Relaxed structures: Ge3Sn2Se2Te3

In Ge3Sn2Se2Te3 at 2 GPa, every Ge atom was replaced by Zn or Cd. Each began in the structure of Ge3Sn2Se2Te3, and the atoms and the lattice relaxed at 2 GPa within its symmetry.

Ge3Sn2Se2Te3 (I4mm), at 2 GPa, relaxed in r2SCAN (VASP):
{"group": "I4mm", "cell": {"a": 4.211, "c": 30.24}, "sites": [["Ge", "2a", 0, 0, 0.1002], ["Ge", "2a", 0, 0, 0.6893], ["Ge", "2a", 0, 0, 0.8911], ["Se", "2a", 0, 0, 0.6051], ["Se", "2a", 0, 0, 0.8063], ["Sn", "2a", 0, 0, 0.2985], ["Sn", "2a", 0, 0, 0.5003], ["Te", "2a", 0, 0, 0.0073], ["Te", "2a", 0, 0, 0.1996], ["Te", "2a", 0, 0, 0.4022]]}

Ge3Sn2Se2Te3 (I4mm), at 2 GPa, relaxed in LDA (CP2K):
{"group": "I4mm", "cell": {"a": 4.142, "c": 29.495}, "sites": [["Ge", "2a", 0, 0, 0.0998], ["Ge", "2a", 0, 0, 0.6915], ["Ge", "2a", 0, 0, 0.8919], ["Se", "2a", 0, 0, 0.6048], ["Se", "2a", 0, 0, 0.8043], ["Sn", "2a", 0, 0, 0.2989], ["Sn", "2a", 0, 0, 0.5024], ["Te", "2a", 0, 0, 0.0045], ["Te", "2a", 0, 0, 0.1992], ["Te", "2a", 0, 0, 0.4027]]}

Zn3Sn2Se2Te3 (I4mm), at 2 GPa, relaxed in PBE (VASP):
{"group": "I4mm", "cell": {"a": 4.15, "c": 29.019}, "sites": [["Se", "2a", 0, 0, 0.6062], ["Se", "2a", 0, 0, 0.7967], ["Sn", "2a", 0, 0, 0.2985], ["Sn", "2a", 0, 0, 0.5099], ["Te", "2a", 0, 0, 0.0057], ["Te", "2a", 0, 0, 0.1943], ["Te", "2a", 0, 0, 0.4027], ["Zn", "2a", 0, 0, 0.1008], ["Zn", "2a", 0, 0, 0.6962], ["Zn", "2a", 0, 0, 0.889]]}

Zn3Sn2Se2Te3 (I4mm), at 2 GPa, relaxed in LDA (CP2K):
{"group": "I4mm", "cell": {"a": 4.044, "c": 28.312}, "sites": [["Se", "2a", 0, 0, 0.6059], ["Se", "2a", 0, 0, 0.7965], ["Sn", "2a", 0, 0, 0.2983], ["Sn", "2a", 0, 0, 0.5103], ["Te", "2a", 0, 0, 0.0034], ["Te", "2a", 0, 0, 0.194], ["Te", "2a", 0, 0, 0.402], ["Zn", "2a", 0, 0, 0.1], ["Zn", "2a", 0, 0, 0.6986], ["Zn", "2a", 0, 0, 0.8911]]}

Cd3Sn2Se2Te3 (I4mm), at 2 GPa, relaxed in r2SCAN (VASP):
{"group": "I4mm", "cell": {"a": 4.235, "c": 29.869}, "sites": [["Cd", "2a", 0, 0, 0.0999], ["Cd", "2a", 0, 0, 0.6996], ["Cd", "2a", 0, 0, 0.8936], ["Se", "2a", 0, 0, 0.602], ["Se", "2a", 0, 0, 0.7972], ["Sn", "2a", 0, 0, 0.2998], ["Sn", "2a", 0, 0, 0.5083], ["Te", "2a", 0, 0, 0.002], ["Te", "2a", 0, 0, 0.1961], ["Te", "2a", 0, 0, 0.4016]]}

Cd3Sn2Se2Te3 (I4mm), at 2 GPa, relaxed in LDA (CP2K):
{"group": "I4mm", "cell": {"a": 4.16, "c": 29.331}, "sites": [["Cd", "2a", 0, 0, 0.0993], ["Cd", "2a", 0, 0, 0.7002], ["Cd", "2a", 0, 0, 0.8939], ["Se", "2a", 0, 0, 0.6024], ["Se", "2a", 0, 0, 0.7974], ["Sn", "2a", 0, 0, 0.2997], ["Sn", "2a", 0, 0, 0.5082], ["Te", "2a", 0, 0, 0.0008], ["Te", "2a", 0, 0, 0.1963], ["Te", "2a", 0, 0, 0.4017]]}
